Crystal record: Ca2Pd4SiGeSb2 (Amm2)

This crystal was modelled from CaPd2SiAs (I4mm) by replacing 50% of the Si by Ge in an ordered pattern, then replacing As by Sb.

How was it computed?
Structure relaxed by PBEsol in a DFT program. Relaxed separately: the hybrid HSE06, the machine-learned potential SevenNet-0 and r2SCAN.

Computing times, on virtual CPUs of a shared Intel Xeon server
Method | k-points | One run
PBEsol | 6×6×5 | 2.8 min on 1 CPU
r2SCAN | 6×6×5 | 2.1 min on 1 CPU
HSE06 | 6×6×5 | 2.1 min on 8 CPUs
SevenNet-0 | n/a | under 1 s on 1 CPU
One run is the wall time to compute the 10-atom cell from scratch, at fixed geometry with those k-points, plus any analysis of its bands, orbitals and charges, which differs between methods.

HSE06 tends to make a metal's bands too wide and its moments too large, so a GGA is often nearer to measurement. The density of states is a broadened average over interpolated bands, and can be 20% or more from the value at the Fermi level itself.

Where are the atoms?
The crystal is orthorhombic (Amm2). Its primitive cell in POSCAR format:
Ca2Pd4SiGeSb2
1.0
-2.1684 -2.1684 -5.1985
2.1684 2.1684 -5.1985
4.4175 -4.4175 0
Ge Si Ca Sb Pd
1 1 2 2 4
Direct
0.3658 0.3658 0
0.8632 0.8632 0.5
0.9911 0.9911 0
0.4955 0.4955 0.5
0.1127 0.1127 0.5
0.6212 0.6212 0
0.514 0.0067 0.7412
0.0067 0.514 0.2588
0.0067 0.514 0.7412
0.514 0.0067 0.2588

What does the calculation predict?
Property | PBEsol | HSE06 | SevenNet-0 | r2SCAN
Formation energy (eV/atom) | −0.747 | −0.841 | −0.743 | −0.761
Volume per atom (Å³) | 19.92 | 20.34 | 20.96 | 20.34
Bulk modulus (GPa) | 93 | n/a | n/a | 91
Density of states at E_F (states/eV per atom) | 0.45 | 0.33 | n/a | 0.42
Shear modulus (GPa) | 24 | n/a | n/a | 25
Debye temperature from elasticity (K) | 226 | n/a | n/a | 232
Highest phonon at Γ (cm⁻¹) | 316 | n/a | 299 | 304

It has no band gap in PBEsol. It has none in HSE06 either.

What is known of its stability?
At 0 K, PBEsol finds no imaginary vibration at the zone centre, though SevenNet-0 finds a vibration that is very soft or unstable.